Relaxed structures: In4S5Se

One point defect at a time was put into In4S5Se: Se-on-S antisite (site 1 of 3); Se-on-S antisite (site 3 of 3); S-on-Se antisite. The perfect cell has 40 atoms. Its lattice was held, and the atoms relaxed.

In4S5Se (C2), relaxed in r2SCAN:
{"group": "C2", "cell": {"a": 11.548, "b": 6.645, "c": 7.147, "beta": 123.49}, "sites": [["In", "4c", 0.1028, 0.2473, 0.8168], ["In", "4c", 0.1098, 0.7556, 0.3093], ["S", "2a", 0, 0.4492, 0], ["S", "4c", 0.1488, 0.0985, 0.5017], ["S", "4c", 0.1496, 0.8975, 0.9983], ["Se", "2b", 0, 0.5532, 0.5]]}

In4S5Se (C2), relaxed in r2SCAN+D3(BJ)-ATM:
{"group": "C2", "cell": {"a": 11.509, "b": 6.624, "c": 7.12, "beta": 123.52}, "sites": [["In", "4c", 0.1029, 0.2473, 0.8171], ["In", "4c", 0.1098, 0.7556, 0.3095], ["S", "2a", 0, 0.4491, 0], ["S", "4c", 0.1488, 0.0984, 0.5018], ["S", "4c", 0.1496, 0.8975, 0.9982], ["Se", "2b", 0, 0.5534, 0.5]]}

A neutral Se-on-S antisite (site 1 of 3) in In4S5Se (C2), 40-atom cell, relaxed in r2SCAN:
40
Lattice="3.9452 6.6454 -5.96 3.9452 -6.6454 -5.96 -11.5475 0 -0.0027" pbc="T T T"
In -3.595 -1.721 -10.127
In 2.165 1.691 -10.074
S -1.554 -2.69 -8.954
S 4.201 0.658 -8.95
Se 5.912 -2.982 -8.939
S 1.859 -2.654 -8.925
Se 0.155 0.351 -8.939
Se -3.896 0.635 -8.929
In 3.904 -1.614 -7.802
In -1.801 1.741 -7.761
In 0.082 -1.675 -7.053
In 0.09 4.986 -7.062
In -5.696 -5.003 -7.043
In -5.699 1.652 -7.029
S -0.105 -3.999 -5.975
S 3.94 -3.649 -5.97
S -5.879 -0.679 -5.957
S 3.913 2.966 -5.98
S -5.864 5.95 -5.99
S 2.212 5.958 -5.972
S -1.826 6.313 -5.964
S -3.566 -4.005 -5.95
S 2.206 -0.683 -5.944
S -1.813 -0.335 -5.942
S -3.559 2.657 -5.941
S -0.092 2.668 -5.949
In 2.014 -4.995 -4.909
In -3.735 -1.675 -4.877
In -3.735 4.973 -4.873
In 2.019 1.619 -4.846
In -7.562 -1.631 -4.112
In -1.796 1.714 -4.103
Se 1.96 -2.971 -2.983
S -2.094 -2.673 -2.979
S -5.503 -2.649 -2.991
Se -3.807 0.361 -2.99
S -7.87 0.647 -2.965
S 0.248 0.668 -2.984
In -0.053 -1.616 -1.874
In -5.828 1.691 -1.844

A neutral Se-on-S antisite (site 1 of 3) in In4S5Se (C2), 40-atom cell, relaxed in LDA:
40
Lattice="3.8988 6.56 -5.866 3.8988 -6.56 -5.866 -11.4056 0 0.0014" pbc="T T T"
In -3.544 -1.699 -9.943
In 2.145 1.671 -9.892
Se 5.843 -2.959 -8.797
S -1.51 -2.649 -8.814
S 1.821 -2.609 -8.78
Se 0.157 0.331 -8.796
Se -3.862 0.634 -8.783
S 4.175 0.66 -8.811
In 3.858 -1.59 -7.7
In -1.776 1.721 -7.656
In -5.625 -4.94 -6.905
In 0.082 -1.654 -6.917
In -5.629 1.632 -6.888
In 0.091 4.922 -6.927
S -0.116 -3.959 -5.883
S 3.894 -3.584 -5.876
S -5.816 -0.681 -5.861
S -0.101 2.627 -5.85
S 3.86 2.945 -5.893
S -5.801 5.861 -5.897
S 2.201 5.87 -5.872
S -1.801 6.251 -5.867
S -3.508 -3.966 -5.849
S 2.194 -0.687 -5.846
S -1.789 -0.31 -5.846
S -3.502 2.611 -5.843
In 1.992 -4.931 -4.856
In -3.686 -1.654 -4.822
In 1.995 1.597 -4.792
In -3.686 4.909 -4.817
In -7.467 -1.61 -4.021
In -1.772 1.695 -4.014
Se 1.936 -2.951 -2.937
S -5.414 -2.605 -2.945
S -2.088 -2.631 -2.929
Se -3.761 0.341 -2.943
S -7.792 0.646 -2.911
S 0.263 0.669 -2.937
In -0.054 -1.595 -1.867
In -5.759 1.67 -1.833

A neutral Se-on-S antisite (site 1 of 3) in In4S5Se (C2), 40-atom cell, relaxed in r2SCAN+D3(BJ)-ATM:
40
Lattice="3.9325 6.6244 -5.935 3.9325 -6.6244 -5.935 -11.5094 0 -0.002" pbc="T T T"
In -3.583 -1.716 -10.084
In 2.158 1.686 -10.03
Se 5.894 -2.971 -8.901
S -1.548 -2.682 -8.917
S 1.854 -2.646 -8.886
Se 0.155 0.352 -8.901
Se -3.881 0.632 -8.891
S 4.189 0.655 -8.914
In 3.892 -1.608 -7.771
In -1.794 1.736 -7.728
In -5.677 -4.988 -7.011
In 0.082 -1.67 -7.021
In -5.679 1.647 -6.998
In 0.089 4.97 -7.031
S 3.899 2.955 -5.958
S -5.843 5.93 -5.965
S -3.555 -3.992 -5.924
S -0.104 -3.987 -5.95
S 3.927 -3.638 -5.945
S -5.858 -0.676 -5.931
S 2.198 -0.681 -5.919
S -1.806 -0.334 -5.916
S -3.548 2.648 -5.915
S -0.09 2.662 -5.921
S 2.204 5.939 -5.946
S -1.82 6.293 -5.939
In 2.008 -4.979 -4.89
In -3.722 -1.67 -4.858
In -3.722 4.958 -4.853
In 2.012 1.614 -4.827
In -7.537 -1.626 -4.093
In -1.79 1.709 -4.083
Se 1.954 -2.96 -2.971
S -2.088 -2.666 -2.965
S -5.484 -2.641 -2.979
Se -3.795 0.361 -2.978
S -7.844 0.644 -2.951
S 0.248 0.665 -2.971
In -0.053 -1.612 -1.868
In -5.809 1.686 -1.837

A neutral Se-on-S antisite (site 3 of 3) in In4S5Se (C2), 40-atom cell, relaxed in r2SCAN:
40
Lattice="3.9452 6.6454 -5.96 3.9452 -6.6454 -5.96 -11.5475 0 -0.0027" pbc="T T T"
In 2.166 1.695 -10.077
In -3.619 -1.638 -10.043
Se 5.88 -2.95 -8.97
S -1.562 -2.681 -8.938
S 1.863 -2.699 -8.907
Se 0.159 0.348 -8.925
S -3.927 0.653 -8.919
S 4.202 0.655 -8.944
In 3.883 -1.601 -7.783
In -1.872 1.696 -7.815
In -5.685 -4.916 -7.087
In 0.087 4.972 -7.051
In 0.067 -1.692 -7.038
In -5.698 1.65 -7.049
S -3.553 -3.986 -5.954
S -0.092 -4.016 -5.967
S 3.937 -3.642 -5.959
S -5.877 -0.675 -5.968
S -1.836 -0.344 -5.968
S -3.551 2.625 -5.952
S -0.098 2.645 -5.982
S 3.934 2.982 -5.962
Se -5.836 5.97 -5.98
S 2.208 5.961 -5.952
S -1.81 6.311 -5.956
S 2.195 -0.692 -5.94
In 2.041 -5.011 -4.871
In -3.748 -1.674 -4.871
In 2.03 1.638 -4.893
In -3.654 4.927 -4.825
In -7.562 -1.62 -4.106
In -1.777 1.676 -4.134
Se 1.964 -2.98 -2.992
S -5.518 -2.665 -2.99
S -2.101 -2.673 -2.977
Se -3.801 0.35 -2.984
S -7.861 0.671 -2.987
S 0.261 0.661 -3.01
In -0.07 -1.627 -1.879
In -5.818 1.693 -1.846

A neutral Se-on-S antisite (site 3 of 3) in In4S5Se (C2), 40-atom cell, relaxed in LDA:
40
Lattice="3.8988 6.56 -5.866 3.8988 -6.56 -5.866 -11.4056 0 0.0014" pbc="T T T"
In -3.568 -1.615 -9.858
In 2.144 1.675 -9.895
Se 5.805 -2.926 -8.836
S 1.825 -2.662 -8.756
S -1.52 -2.639 -8.799
Se 0.16 0.327 -8.782
S -3.894 0.652 -8.771
S 4.173 0.657 -8.805
In 3.835 -1.577 -7.68
In -1.847 1.676 -7.712
In -5.613 -4.85 -6.95
In 0.067 -1.672 -6.902
In -5.626 1.63 -6.911
In 0.088 4.908 -6.915
S -0.101 -3.978 -5.874
S -3.494 -3.945 -5.855
S 3.89 -3.575 -5.863
S -5.816 -0.676 -5.872
S -1.812 -0.321 -5.874
S -3.493 2.579 -5.853
S -0.107 2.601 -5.89
S 3.888 2.966 -5.868
Se -5.772 5.881 -5.887
S 2.198 5.871 -5.853
S -1.785 6.249 -5.858
S 2.181 -0.696 -5.84
In 2.02 -4.948 -4.816
In -3.7 -1.651 -4.816
In 2.008 1.616 -4.84
In -3.603 4.862 -4.768
In -7.466 -1.597 -4.016
In -1.75 1.655 -4.046
S 0.28 0.66 -2.963
Se 1.94 -2.957 -2.945
S -5.43 -2.622 -2.942
S -2.096 -2.631 -2.926
Se -3.753 0.33 -2.935
S -7.783 0.672 -2.934
In -0.072 -1.605 -1.872
In -5.749 1.672 -1.835

A neutral Se-on-S antisite (site 3 of 3) in In4S5Se (C2), 40-atom cell, relaxed in r2SCAN+D3(BJ)-ATM:
40
Lattice="3.9325 6.6244 -5.935 3.9325 -6.6244 -5.935 -11.5094 0 -0.002" pbc="T T T"
In -3.606 -1.633 -10
In 2.159 1.69 -10.033
Se 5.86 -2.938 -8.934
S -1.556 -2.674 -8.901
S 1.858 -2.693 -8.866
Se 0.16 0.349 -8.886
S -3.913 0.65 -8.879
S 4.189 0.653 -8.907
In 3.87 -1.595 -7.751
In -1.865 1.69 -7.784
In -5.666 -4.899 -7.057
In 0.067 -1.687 -7.006
In -5.678 1.645 -7.017
In 0.087 4.956 -7.02
S -0.097 2.638 -5.956
Se -5.814 5.952 -5.955
S -3.542 -3.973 -5.929
S -0.09 -4.004 -5.941
S 3.925 -3.631 -5.934
S -5.857 -0.672 -5.942
S 2.187 -0.69 -5.914
S -1.83 -0.344 -5.944
S -3.54 2.617 -5.927
S 3.921 2.973 -5.937
S 2.201 5.942 -5.927
S -1.804 6.29 -5.93
In 2.036 -4.995 -4.852
In -3.736 -1.668 -4.852
In 2.023 1.633 -4.874
In -3.641 4.911 -4.804
In -7.537 -1.614 -4.086
In -1.771 1.671 -4.115
Se 1.958 -2.97 -2.979
S -5.499 -2.658 -2.978
S -2.095 -2.665 -2.963
Se -3.788 0.35 -2.972
S -7.835 0.669 -2.974
S 0.261 0.658 -2.998
In -0.069 -1.622 -1.872
In -5.799 1.688 -1.838

A neutral S-on-Se antisite in In4S5Se (C2), 40-atom cell, relaxed in r2SCAN:
{"group": "C2", "cell": {"a": 14.295, "b": 13.291, "c": 11.548, "beta": 123.49}, "sites": [["In", "4c", 0.0919, 0.1265, 0.3942], ["In", "4c", 0.0951, 0.8726, 0.8895], ["In", "4c", 0.0956, 0.3712, 0.8911], ["In", "4c", 0.0972, 0.6216, 0.3924], ["In", "4c", 0.1557, 0.3753, 0.602], ["In", "4c", 0.1582, 0.8769, 0.6022], ["In", "4c", 0.1582, 0.6263, 0.1016], ["In", "4c", 0.1594, 0.1254, 0.1063], ["S", "2b", 0, 0.2259, 0.5], ["S", "4c", 0.0002, 0.1997, 0.1494], ["S", "4c", 0.0007, 0.4498, 0.649], ["S", "4c", 0.001, 0.7008, 0.1498], ["S", "4c", 0.0011, 0.9524, 0.6481], ["S", "4c", 0.2479, 0.0523, 0.6498], ["S", "4c", 0.2487, 0.2755, 0.5], ["S", "4c", 0.2493, 0.3009, 0.1503], ["S", "4c", 0.2494, 0.0496, 0.3521], ["S", "4c", 0.2497, 0.5249, 0.9987], ["S", "4c", 0.25, 0.3005, 0.8495], ["Se", "2a", 0, 0.4733, 0], ["Se", "2a", 0, 0.973, 0], ["Se", "2b", 0, 0.7235, 0.5]]}

A neutral S-on-Se antisite in In4S5Se (C2), 40-atom cell, relaxed in LDA:
{"group": "C2", "cell": {"a": 14.087, "b": 13.12, "c": 11.406, "beta": 123.62}, "sites": [["In", "4c", 0.0901, 0.1265, 0.3929], ["In", "4c", 0.0934, 0.8726, 0.8881], ["In", "4c", 0.0938, 0.371, 0.8898], ["In", "4c", 0.0956, 0.6215, 0.3911], ["In", "4c", 0.1574, 0.3753, 0.6031], ["In", "4c", 0.1601, 0.8769, 0.6034], ["In", "4c", 0.1601, 0.6264, 0.1028], ["In", "4c", 0.1613, 0.1254, 0.1077], ["S", "2b", 0, 0.2272, 0.5], ["S", "4c", 0.0002, 0.1988, 0.1478], ["S", "4c", 0.0009, 0.4492, 0.6477], ["S", "4c", 0.0014, 0.7002, 0.1484], ["S", "4c", 0.0015, 0.9519, 0.6467], ["S", "4c", 0.2476, 0.0532, 0.6486], ["S", "4c", 0.2487, 0.2742, 0.5], ["S", "4c", 0.2491, 0.0501, 0.3533], ["S", "4c", 0.2491, 0.3017, 0.1492], ["S", "4c", 0.2496, 0.5235, 0.9985], ["S", "4c", 0.2496, 0.8015, 0.149], ["Se", "2a", 0, 0.4744, 0], ["Se", "2a", 0, 0.9741, 0], ["Se", "2b", 0, 0.7245, 0.5]]}

A neutral S-on-Se antisite in In4S5Se (C2), 40-atom cell, relaxed in r2SCAN+D3(BJ)-ATM:
{"group": "C2", "cell": {"a": 14.239, "b": 13.249, "c": 11.509, "beta": 123.52}, "sites": [["In", "4c", 0.0917, 0.1266, 0.3941], ["In", "4c", 0.095, 0.8726, 0.8894], ["In", "4c", 0.0955, 0.3711, 0.891], ["In", "4c", 0.0972, 0.6216, 0.3923], ["In", "4c", 0.1558, 0.3753, 0.6021], ["In", "4c", 0.1583, 0.8769, 0.6023], ["In", "4c", 0.1584, 0.6263, 0.1017], ["In", "4c", 0.1595, 0.1253, 0.1065], ["S", "2b", 0, 0.2258, 0.5], ["S", "4c", 0.0002, 0.1997, 0.1494], ["S", "4c", 0.0007, 0.4499, 0.6491], ["S", "4c", 0.0011, 0.7008, 0.1499], ["S", "4c", 0.0012, 0.9525, 0.6482], ["S", "4c", 0.2478, 0.0524, 0.6499], ["S", "4c", 0.2487, 0.2756, 0.5], ["S", "4c", 0.2493, 0.0495, 0.352], ["S", "4c", 0.2493, 0.3009, 0.1504], ["S", "4c", 0.2496, 0.5249, 0.9986], ["S", "4c", 0.25, 0.8005, 0.1505], ["Se", "2a", 0, 0.4731, 0], ["Se", "2a", 0, 0.9728, 0], ["Se", "2b", 0, 0.7233, 0.5]]}
